InSbSTe2 (Pm)

InSbSTe2 was derived from BiSbSTe2 (Pm; itself made from BiSbTe3 by substitution) by replacing Bi by In.

Method
The geometry is from PBEsol (VASP, 450 eV cutoff) under symmetry constraints. Single-point runs followed with r2SCAN (VASP). Values from the machine-learned potential MACE-MPA-0 follow a separate relaxation.

Computing times, on virtual CPUs of a shared server
Method | k-points | One run
PBEsol (VASP) | 5×8×3 | 5.3 min on 1 CPU
r2SCAN (VASP) | 5×8×3 | 8.1 min on 2 CPUs
MACE-MPA-0 | n/a | under 1 s on 1 CPU
One run is the wall time to compute the 10-atom cell from scratch, at fixed geometry with those k-points, plus any analysis of its bands, orbitals and charges, which differs between methods.

Spin-orbit coupling is left out of the properties listed below, though the crystal holds Te. The formation energy's elemental references include the S8 molecule.

Structure
The crystal is monoclinic (Pm). Its primitive cell in POSCAR format:
InSbSTe2
1.0
7.1196 0 -0.0584
0 4.1332 0
-2.6725 0 9.8048
S Sb Te In
2 2 4 2
Direct
0.7857 0 0.3333
0.7173 0.5 0.6752
0.419 0 0.1988
0.8982 0.5 0.2026
0.9925 0 0.9998
0.1949 0 0.6378
0.4944 0.5 0.9889
0.3146 0.5 0.3779
0.6009 0 0.7874
0.0826 0.5 0.7984

Properties
Property | Method and value
Band gap (eV) | PBEsol gives 0.05, r2SCAN gives 0.28
Formation energy (eV/atom) | PBEsol gives −0.226, MACE-MPA-0 gives −0.256
Volume per atom (Å³) | PBEsol gives 28.79, MACE-MPA-0 gives 31.50

Stability
At 0 K, MACE-MPA-0 finds a vibration that is very soft or unstable.